Relaxed structures: MoB2

In MoB2, one B atom in 32 (site 2 of 3) was replaced by C, N or S. All runs used one cell of 48 atoms, in which the atoms and the lattice relaxed.

C substituting for B (site 2 of 3) in MoB2 (P63/mmc), 1 in 32, relaxed in PBE (VASP):
{"group": "P-6m2", "cell": {"a": 6.026, "c": 13.997}, "sites": [["B", "1b", 0, 0, 0.5], ["B", "1c", "1/3", "2/3", 0], ["B", "1f", "2/3", "1/3", 0.5], ["B", "2h", "1/3", "2/3", 0.2275], ["B", "2i", "2/3", "1/3", 0.2727], ["B", "3j", 0.3253, 0.1627, 0], ["B", "3j", 0.5, 0.0001, 0], ["B", "3k", 0, 0.5, 0.5], ["B", "3k", 0.1667, 0.3334, 0.5], ["B", "6n", 0.1668, 0.3336, 0.2729], ["B", "6n", 0.3337, 0.1669, 0.2278], ["C", "1a", 0, 0, 0], ["Mo", "2h", "1/3", "2/3", 0.3861], ["Mo", "2i", "2/3", "1/3", 0.1136], ["Mo", "6n", 0.1676, 0.3352, 0.1147], ["Mo", "6n", 0.3336, 0.1668, 0.3861]]}

N substituting for B (site 2 of 3) in MoB2 (P63/mmc), 1 in 32, relaxed in PBE (VASP):
{"group": "P-6m2", "cell": {"a": 6.004, "c": 14.134}, "sites": [["B", "1b", 0, 0, 0.5], ["B", "1c", "1/3", "2/3", 0], ["B", "1f", "2/3", "1/3", 0.5], ["B", "2h", "1/3", "2/3", 0.229], ["B", "2i", "2/3", "1/3", 0.2734], ["B", "3j", 0.0003, 0.5002, 0], ["B", "3j", 0.3171, 0.1586, 0], ["B", "3k", 0.1667, 0.3334, 0.5], ["B", "3k", 0.5001, 0.0001, 0.5], ["B", "6n", 0.1665, 0.333, 0.2741], ["B", "6n", 0.3338, 0.1669, 0.2294], ["Mo", "2h", "1/3", "2/3", 0.3873], ["Mo", "2i", "2/3", "1/3", 0.1144], ["Mo", "6n", 0.1724, 0.3448, 0.1198], ["Mo", "6n", 0.3344, 0.1672, 0.3866], ["N", "1a", 0, 0, 0]]}

S substituting for B (site 2 of 3) in MoB2 (P63/mmc), 1 in 32, relaxed in PBE (VASP):
{"group": "P-6m2", "cell": {"a": 6.074, "c": 14.07}, "sites": [["B", "1b", 0, 0, 0.5], ["B", "1c", "1/3", "2/3", 0], ["B", "1f", "2/3", "1/3", 0.5], ["B", "2h", "1/3", "2/3", 0.2308], ["B", "2i", "2/3", "1/3", 0.2745], ["B", "3j", 0.0033, 0.5016, 0], ["B", "3j", 0.356, 0.178, 0], ["B", "3k", 0.1667, 0.3333, 0.5], ["B", "3k", 0.5001, 0.0002, 0.5], ["B", "6n", 0.1662, 0.3325, 0.275], ["B", "6n", 0.3338, 0.1669, 0.2301], ["Mo", "2h", "1/3", "2/3", 0.3871], ["Mo", "2i", "2/3", "1/3", 0.1162], ["Mo", "6n", 0.1716, 0.3431, 0.1179], ["Mo", "6n", 0.3336, 0.1668, 0.3872], ["S", "1a", 0, 0, 0]]}
